Relaxed structures: Sr3CaS4

Films of Sr3CaS4 with (110) faces were cut to different thicknesses. Each has the bulk's composition, and bare surfaces. Indices refer to the conventional cell of the ordered crystal (P4/mmm). On the cubic axes of the simpler crystal in which Ca and Sr aren't told apart, (110) is of the type {100}. The in-plane lattice was held at the bulk's, and all atoms relaxed.

Sr3CaS4 (P4/mmm), relaxed in r2SCAN+D3(BJ)-ATM:
{"group": "P4/mmm", "cell": {"a": 4.202, "c": 11.857}, "sites": [["Ca", "1b", 0, 0, 0.5], ["S", "1c", 0.5, 0.5, 0], ["S", "1d", 0.5, 0.5, 0.5], ["S", "2g", 0, 0, 0.2566], ["Sr", "1a", 0, 0, 0], ["Sr", "2h", 0.5, 0.5, 0.2537]]}

The (110) surface of Sr3CaS4 (P4/mmm), 5.9 Å film, relaxed in HSE06:
16
Lattice="11.9016 0 0 0 5.9642 0 0 0 15.9498" pbc="T T F"
S 0 0 6.469
Sr 3.011 0 6.533
S 5.951 0 6.515
Sr 8.89 0 6.533
Sr 0 2.982 6.535
S 3.058 2.982 6.46
S 8.844 2.982 6.46
Ca 5.951 2.982 6.676
Ca 5.951 0 9.274
Sr 0 0 9.415
Sr 3.011 2.982 9.417
S 5.951 2.982 9.435
Sr 8.89 2.982 9.417
S 3.058 0 9.49
S 8.844 0 9.49
S 0 2.982 9.481

The (110) surface of Sr3CaS4 (P4/mmm), 5.9 Å film, relaxed in PBEsol:
16
Lattice="11.7712 0 0 0 5.8996 0 0 0 15.9498" pbc="T T F"
S 0 0 6.489
Sr 2.976 0 6.544
S 5.886 0 6.533
Sr 8.795 0 6.544
Sr 0 2.95 6.547
S 3.024 2.95 6.481
S 8.747 2.95 6.481
Ca 5.886 2.95 6.687
Ca 5.886 0 9.263
Sr 0 0 9.403
Sr 2.976 2.95 9.406
S 5.886 2.95 9.417
Sr 8.795 2.95 9.406
S 3.024 0 9.469
S 8.747 0 9.469
S 0 2.95 9.461

The (110) surface of Sr3CaS4 (P4/mmm), 5.9 Å film, relaxed in r2SCAN:
16
Lattice="11.9117 0 0 0 5.97 0 0 0 15.9498" pbc="T T F"
S 0 0 6.47
Sr 3.013 0 6.527
S 5.956 0 6.52
Sr 8.899 0 6.527
Sr 0 2.985 6.529
S 3.062 2.985 6.46
S 8.85 2.985 6.46
Ca 5.956 2.985 6.674
Ca 5.956 0 9.276
Sr 0 0 9.421
Sr 3.013 2.985 9.423
S 5.956 2.985 9.43
Sr 8.899 2.985 9.423
S 3.062 0 9.489
S 8.85 0 9.489
S 0 2.985 9.48

The (110) surface of Sr3CaS4 (P4/mmm), 5.9 Å film, relaxed in r2SCAN+D3(BJ)-ATM:
16
Lattice="11.8578 0 0 0 5.9426 0 0 0 15.9498" pbc="T T F"
S 0 0 6.472
Sr 2.999 0 6.526
S 5.929 0 6.521
Sr 8.859 0 6.526
Sr 0 2.971 6.528
S 3.048 2.971 6.463
S 8.81 2.971 6.463
Ca 5.929 2.971 6.674
Ca 5.929 0 9.276
Sr 0 0 9.422
Sr 2.999 2.971 9.424
S 5.929 2.971 9.428
Sr 8.859 2.971 9.424
S 3.048 0 9.487
S 8.81 0 9.487
S 0 2.971 9.478

The (110) surface of Sr3CaS4 (P4/mmm), 8.8 Å film, relaxed in HSE06:
24
Lattice="11.9016 0 0 0 5.9642 0 0 0 18.8996" pbc="T T F"
S 0 0 6.431
S 3.066 2.982 6.433
S 8.835 2.982 6.433
Sr 3.021 0 6.501
Sr 8.881 0 6.501
Sr 0 2.982 6.485
S 5.951 0 6.596
Ca 5.951 2.982 6.678
Sr 0 0 9.45
S 3.03 0 9.45
Ca 5.951 0 9.45
S 8.872 0 9.45
S 0 2.982 9.45
Sr 2.998 2.982 9.45
S 5.951 2.982 9.45
Sr 8.904 2.982 9.45
Ca 5.951 2.982 12.222
S 5.951 0 12.303
Sr 3.021 0 12.399
Sr 8.881 0 12.399
Sr 0 2.982 12.414
S 0 0 12.469
S 3.066 2.982 12.467
S 8.835 2.982 12.467

The (110) surface of Sr3CaS4 (P4/mmm), 8.8 Å film, relaxed in PBEsol:
24
Lattice="11.7712 0 0 0 5.8996 0 0 0 18.8996" pbc="T T F"
S 0 0 6.467
Sr 2.986 0 6.53
Sr 8.785 0 6.53
Sr 0 2.95 6.516
S 3.032 2.95 6.469
S 8.74 2.95 6.469
S 5.886 0 6.63
Ca 5.886 2.95 6.707
Sr 0 0 9.45
S 2.999 0 9.45
Ca 5.886 0 9.45
S 8.772 0 9.45
S 0 2.95 9.45
Sr 2.964 2.95 9.45
S 5.886 2.95 9.45
Sr 8.808 2.95 9.45
Ca 5.886 2.95 12.193
S 5.886 0 12.269
S 0 0 12.432
Sr 2.986 0 12.37
Sr 8.785 0 12.37
Sr 0 2.95 12.384
S 3.032 2.95 12.431
S 8.74 2.95 12.431

The (110) surface of Sr3CaS4 (P4/mmm), 8.8 Å film, relaxed in r2SCAN:
24
Lattice="11.9117 0 0 0 5.97 0 0 0 18.8996" pbc="T T F"
S 0 0 6.429
S 3.071 2.985 6.432
S 8.841 2.985 6.432
Sr 3.023 0 6.493
Sr 8.888 0 6.493
Sr 0 2.985 6.478
S 5.956 0 6.6
Ca 5.956 2.985 6.677
Sr 0 0 9.45
S 3.034 0 9.45
Ca 5.956 0 9.45
S 8.877 0 9.45
S 0 2.985 9.45
Sr 2.999 2.985 9.45
S 5.956 2.985 9.45
Sr 8.913 2.985 9.45
Ca 5.956 2.985 12.223
S 5.956 0 12.3
Sr 3.023 0 12.406
Sr 8.888 0 12.406
Sr 0 2.985 12.422
S 0 0 12.47
S 3.071 2.985 12.468
S 8.841 2.985 12.468

The (110) surface of Sr3CaS4 (P4/mmm), 8.8 Å film, relaxed in r2SCAN+D3(BJ)-ATM:
24
Lattice="11.8578 0 0 0 5.9426 0 0 0 18.8996" pbc="T T F"
S 0 0 6.437
S 3.056 2.971 6.439
S 8.802 2.971 6.439
Sr 3.009 0 6.499
Sr 8.849 0 6.499
Sr 0 2.971 6.484
S 5.929 0 6.607
Ca 5.929 2.971 6.683
Sr 0 0 9.45
S 3.021 0 9.45
Ca 5.929 0 9.45
S 8.837 0 9.45
S 0 2.971 9.45
Sr 2.985 2.971 9.45
S 5.929 2.971 9.45
Sr 8.873 2.971 9.45
Ca 5.929 2.971 12.216
S 5.929 0 12.293
Sr 3.009 0 12.4
Sr 8.849 0 12.4
Sr 0 2.971 12.416
S 0 0 12.462
S 3.056 2.971 12.46
S 8.802 2.971 12.46

The (110) surface of Sr3CaS4 (P4/mmm), 11.8 Å film, relaxed in HSE06:
32
Lattice="11.9016 0 0 0 5.9642 0 0 0 21.8493" pbc="T T F"
S 0 0 6.399
S 3.073 2.982 6.414
S 8.828 2.982 6.414
Sr 3.026 0 6.483
Sr 8.876 0 6.483
Sr 0 2.982 6.459
S 5.951 0 6.61
Ca 5.951 2.982 6.707
Sr 0 0 9.403
S 3.033 0 9.431
Ca 5.951 0 9.448
S 8.868 0 9.431
S 0 2.982 9.413
Sr 3.001 2.982 9.42
Sr 8.9 2.982 9.42
S 5.951 2.982 9.5
S 5.951 0 12.35
S 0 0 12.437
Sr 3.001 0 12.429
Sr 8.9 0 12.429
Sr 0 2.982 12.447
S 3.033 2.982 12.418
Ca 5.951 2.982 12.401
S 8.868 2.982 12.418
Ca 5.951 0 15.142
S 5.951 2.982 15.239
Sr 0 0 15.391
S 3.073 0 15.435
S 8.828 0 15.435
Sr 3.026 2.982 15.367
Sr 8.876 2.982 15.367
S 0 2.982 15.45

The (110) surface of Sr3CaS4 (P4/mmm), 11.8 Å film, relaxed in PBEsol:
32
Lattice="11.7712 0 0 0 5.8996 0 0 0 21.8493" pbc="T T F"
S 0 0 6.452
Sr 2.99 0 6.527
Sr 8.781 0 6.527
Sr 0 2.95 6.504
S 3.038 2.95 6.466
S 8.733 2.95 6.466
S 5.886 0 6.663
Ca 5.886 2.95 6.754
Sr 0 0 9.421
S 3.002 0 9.446
S 8.769 0 9.446
S 0 2.95 9.429
Sr 2.967 2.95 9.438
Sr 8.804 2.95 9.438
Ca 5.886 0 9.468
S 5.886 2.95 9.517
S 5.886 0 12.333
S 0 0 12.42
Sr 2.967 0 12.411
Sr 8.804 0 12.411
Sr 0 2.95 12.428
S 3.002 2.95 12.404
Ca 5.886 2.95 12.382
S 8.769 2.95 12.404
Ca 5.886 0 15.095
S 5.886 2.95 15.187
Sr 0 0 15.345
Sr 2.99 2.95 15.323
Sr 8.781 2.95 15.323
S 3.038 0 15.384
S 8.733 0 15.384
S 0 2.95 15.397

The (110) surface of Sr3CaS4 (P4/mmm), 11.8 Å film, relaxed in r2SCAN:
32
Lattice="11.9117 0 0 0 5.97 0 0 0 21.8493" pbc="T T F"
S 0 0 6.396
Sr 0 2.985 6.449
S 3.078 2.985 6.411
S 8.834 2.985 6.411
Sr 3.028 0 6.473
Sr 8.884 0 6.473
S 5.956 0 6.614
Ca 5.956 2.985 6.706
Sr 0 0 9.402
S 3.038 0 9.429
Ca 5.956 0 9.45
S 8.874 0 9.429
S 0 2.985 9.41
Sr 3.003 2.985 9.419
Sr 8.908 2.985 9.419
S 5.956 2.985 9.498
S 0 0 12.439
Sr 3.003 0 12.43
S 5.956 0 12.351
Sr 8.908 0 12.43
Sr 0 2.985 12.447
S 3.038 2.985 12.42
Ca 5.956 2.985 12.399
S 8.874 2.985 12.42
Ca 5.956 0 15.143
S 5.956 2.985 15.235
Sr 0 0 15.401
S 3.078 0 15.438
S 8.834 0 15.438
Sr 3.028 2.985 15.376
Sr 8.884 2.985 15.376
S 0 2.985 15.454

The (110) surface of Sr3CaS4 (P4/mmm), 11.8 Å film, relaxed in r2SCAN+D3(BJ)-ATM:
32
Lattice="11.8578 0 0 0 5.9426 0 0 0 21.8493" pbc="T T F"
S 0 0 6.41
S 3.063 2.971 6.425
S 8.795 2.971 6.425
Sr 3.013 0 6.485
Sr 8.845 0 6.485
Sr 0 2.971 6.461
S 5.929 0 6.629
Ca 5.929 2.971 6.72
Sr 0 0 9.409
S 3.024 0 9.435
S 8.833 0 9.435
S 0 2.971 9.417
Sr 2.989 2.971 9.426
Sr 8.869 2.971 9.426
Ca 5.929 0 9.458
S 5.929 2.971 9.506
S 5.929 0 12.343
S 0 0 12.432
Sr 2.989 0 12.423
Sr 8.869 0 12.423
Sr 0 2.971 12.44
S 3.024 2.971 12.415
Ca 5.929 2.971 12.391
S 8.833 2.971 12.415
Ca 5.929 0 15.129
S 5.929 2.971 15.22
Sr 0 0 15.388
S 3.063 0 15.424
S 8.795 0 15.424
S 0 2.971 15.439
Sr 3.013 2.971 15.364
Sr 8.845 2.971 15.364

The (110) surface of Sr3CaS4 (P4/mmm), 14.7 Å film, relaxed in HSE06:
40
Lattice="11.9016 0 0 0 5.9642 0 0 0 24.7991" pbc="T T F"
S 0 0 6.376
Sr 0 2.982 6.434
S 3.076 2.982 6.398
S 8.825 2.982 6.398
Sr 3.029 0 6.467
Sr 8.873 0 6.467
S 5.951 0 6.616
Ca 5.951 2.982 6.706
Sr 0 0 9.381
S 3.036 0 9.413
S 8.865 0 9.413
S 0 2.982 9.386
Sr 3.003 2.982 9.404
Sr 8.899 2.982 9.404
Ca 5.951 0 9.462
S 5.951 2.982 9.503
S 0 0 12.4
Sr 3.009 0 12.4
S 5.951 0 12.4
Sr 8.893 0 12.4
Sr 0 2.982 12.4
S 3.04 2.982 12.4
Ca 5.951 2.982 12.4
S 8.862 2.982 12.4
Ca 5.951 0 15.338
S 5.951 2.982 15.296
Sr 0 0 15.419
S 3.036 0 15.386
S 8.865 0 15.386
S 0 2.982 15.413
Sr 3.003 2.982 15.395
Sr 8.899 2.982 15.395
Ca 5.951 2.982 18.094
S 5.951 0 18.183
Sr 3.029 0 18.332
Sr 8.873 0 18.332
S 0 0 18.423
Sr 0 2.982 18.365
S 3.076 2.982 18.401
S 8.825 2.982 18.401

The (110) surface of Sr3CaS4 (P4/mmm), 14.7 Å film, relaxed in PBEsol:
40
Lattice="11.7712 0 0 0 5.8996 0 0 0 24.7991" pbc="T T F"
S 0 0 6.443
Sr 2.994 0 6.527
Sr 8.778 0 6.527
Sr 0 2.95 6.495
S 3.041 2.95 6.465
S 8.73 2.95 6.465
S 5.886 0 6.687
Ca 5.886 2.95 6.77
Sr 0 0 9.414
S 3.004 0 9.444
S 8.767 0 9.444
S 0 2.95 9.418
Sr 2.969 2.95 9.437
Sr 8.803 2.95 9.437
Ca 5.886 0 9.499
S 5.886 2.95 9.538
S 0 0 12.4
Sr 2.974 0 12.4
S 5.886 0 12.4
Sr 8.797 0 12.4
Sr 0 2.95 12.4
S 3.008 2.95 12.4
Ca 5.886 2.95 12.4
S 8.763 2.95 12.4
Ca 5.886 0 15.3
S 5.886 2.95 15.261
Sr 0 0 15.385
S 3.004 0 15.355
S 8.767 0 15.355
S 0 2.95 15.381
Sr 2.969 2.95 15.362
Sr 8.803 2.95 15.362
Ca 5.886 2.95 18.029
S 5.886 0 18.112
Sr 2.994 0 18.272
Sr 8.778 0 18.272
Sr 0 2.95 18.304
S 3.041 2.95 18.334
S 8.73 2.95 18.334
S 0 0 18.356

The (110) surface of Sr3CaS4 (P4/mmm), 14.7 Å film, relaxed in r2SCAN:
40
Lattice="11.9117 0 0 0 5.97 0 0 0 24.7991" pbc="T T F"
S 0 0 6.371
Sr 0 2.985 6.423
S 3.081 2.985 6.394
S 8.831 2.985 6.394
Sr 3.032 0 6.457
Sr 8.88 0 6.457
S 5.956 0 6.62
Ca 5.956 2.985 6.705
Sr 0 0 9.378
S 3.04 0 9.41
S 8.871 0 9.41
S 0 2.985 9.382
Sr 3.005 2.985 9.402
Sr 8.907 2.985 9.402
Ca 5.956 0 9.463
S 5.956 2.985 9.502
S 0 0 12.4
Sr 3.011 0 12.4
S 5.956 0 12.4
Sr 8.901 0 12.4
Sr 0 2.985 12.4
S 3.045 2.985 12.4
Ca 5.956 2.985 12.4
S 8.867 2.985 12.4
Ca 5.956 0 15.336
S 5.956 2.985 15.297
Sr 0 0 15.421
S 3.04 0 15.389
S 8.871 0 15.389
S 0 2.985 15.417
Sr 3.005 2.985 15.397
Sr 8.907 2.985 15.397
Ca 5.956 2.985 18.095
S 5.956 0 18.179
Sr 3.032 0 18.342
Sr 8.88 0 18.342
S 0 0 18.428
Sr 0 2.985 18.376
S 3.081 2.985 18.405
S 8.831 2.985 18.405

The (110) surface of Sr3CaS4 (P4/mmm), 14.7 Å film, relaxed in r2SCAN+D3(BJ)-ATM:
40
Lattice="11.8578 0 0 0 5.9426 0 0 0 24.7991" pbc="T T F"
S 0 0 6.391
Sr 0 2.971 6.441
S 3.066 2.971 6.414
S 8.792 2.971 6.414
Sr 3.017 0 6.475
Sr 8.841 0 6.475
S 5.929 0 6.642
Ca 5.929 2.971 6.725
Sr 0 0 9.391
S 3.027 0 9.422
S 8.831 0 9.422
S 0 2.971 9.394
Sr 2.99 2.971 9.414
Sr 8.867 2.971 9.414
Ca 5.929 0 9.479
S 5.929 2.971 9.517
S 0 0 12.4
Sr 2.996 0 12.4
S 5.929 0 12.4
Sr 8.862 0 12.4
Sr 0 2.971 12.4
S 3.031 2.971 12.4
Ca 5.929 2.971 12.4
S 8.827 2.971 12.4
Ca 5.929 0 15.32
S 5.929 2.971 15.282
Sr 0 0 15.408
S 3.027 0 15.377
S 8.831 0 15.377
S 0 2.971 15.405
Sr 2.99 2.971 15.385
Sr 8.867 2.971 15.385
Ca 5.929 2.971 18.074
S 5.929 0 18.157
Sr 3.017 0 18.324
Sr 8.841 0 18.324
S 0 0 18.408
Sr 0 2.971 18.358
S 3.066 2.971 18.385
S 8.792 2.971 18.385
